Relaxed structures: BaSrZr2O6

The Sr and Ba atoms of BaSrZr2O6 were arranged in different patterns on the sites that they share. All patterns used one cell of 20 atoms with 4 of these sites, and the atoms and the lattice relaxed.

BaSrZr2O6 (Fmm2), relaxed in PBEsol (GPAW) (doubtful: the cells may differ in a second way, such as a distortion that only some of them made, so their differences needn't come from the stated change):
{"group": "Fmm2", "cell": {"a": 8.218, "b": 8.219, "c": 8.363}, "sites": [["Ba", "4a", 0, 0, 0.9578], ["O", "8b", 0.25, 0.25, 0.4578], ["O", "8c", 0, 0.2052, 0.6965], ["O", "8d", 0.2053, 0, 0.219], ["Sr", "4a", 0, 0, 0.4579], ["Zr", "8b", 0.25, 0.25, 0.2078]]}

BaSrZr2O6 (Amm2), relaxed in PBEsol (GPAW):
{"group": "Amm2", "cell": {"a": 4.164, "b": 8.23, "c": 8.31}, "sites": [["Ba", "2b", 0.5, 0, 0.5366], ["O", "2a", 0, 0, 0.3117], ["O", "2a", 0, 0, 0.7484], ["O", "4d", 0, 0.2128, 0.0347], ["O", "4e", 0.5, 0.2442, 0.2794], ["Sr", "2b", 0.5, 0, 0.0593], ["Zr", "4d", 0, 0.2473, 0.7897]]}
